IrSi2 (Pnnm)

IrSi2 was built from PtSi2 (Pnnm) by replacing Pt by Ir.

Our DFT code relaxed the cell in r2SCAN, with our DFT code's soft PAW datasets, plane waves to 500 eV, Gaussian smearing of 0.1 eV. That geometry also served for RPA@r2SCAN (VASP). A copy was also relaxed with the hybrid HSE06 (our DFT code) and PBEsol (our DFT code).

Computing times, on virtual CPUs of a shared AMD EPYC server
Method | k-points | One run
r2SCAN (our DFT code) | 7×7×15 | 49 s on 1 CPU
r2SCAN (VASP) | 7×7×15 | not given
PBEsol (our DFT code) | 7×7×15 | 32 s on 1 CPU
r2SCAN+rVV10 (our DFT code) | 7×7×15 | 34 s on 1 CPU
TM (VASP) | 7×7×15 | not given
HSE06 (our DFT code) | 6×6×12 | 47 s on 4 CPUs
RPA@r2SCAN (VASP) | n/a | not given
One run is the wall time to compute the 6-atom cell from scratch, at fixed geometry with those k-points, plus any analysis of its bands, orbitals and charges, which differs between methods. The RPA's time for a cell covers about twenty starts of its program, on the primitive cell and several k-meshes, which count as one run.

The RPA's numerical error is about 5 meV per atom in a crystal with a clear gap and 15 in one without, or at times three times that, so it doesn't resolve smaller differences. HSE06 tends to make a metal's bands too wide and its moments too large, so a GGA is often nearer to measurement. The density of states is a broadened average over interpolated bands, and can be 20% or more from the value at the Fermi level itself.

Property | Method and value
Formation energy (eV/atom) | r2SCAN gives −0.405, HSE06 gives −0.501, PBEsol gives −0.454, RPA@r2SCAN gives −0.354
Volume per atom (Å³) | r2SCAN gives 15.57, HSE06 gives 15.34, PBEsol gives 15.36
Bulk modulus (GPa) | PBEsol gives 185
Density of states at E_F (states/eV per atom) | r2SCAN gives 0.31, HSE06 gives 0.23, PBEsol gives 0.33
Shear modulus (GPa) | PBEsol gives 87
Debye temperature from elasticity (K) | PBEsol gives 416

It has no band gap in r2SCAN, and the states at the Fermi level are mainly Si p and Ir d. It has none in HSE06 either. BLYP in the program VASP has no result, as it relaxes the parent to another structure.

At 0 K, r2SCAN finds no imaginary vibration at the zone centre.

data_IrSi2
_symmetry_space_group_name_H-M 'Pnnm'
_symmetry_Int_Tables_number 58
_cell_length_a 5.711
_cell_length_b 5.795
_cell_length_c 2.823
_cell_angle_alpha 90
_cell_angle_beta 90
_cell_angle_gamma 90
loop_
_atom_site_label
_atom_site_fract_x
_atom_site_fract_y
_atom_site_fract_z
Si1 0.1761 0.386 0
Ir1 0 0 0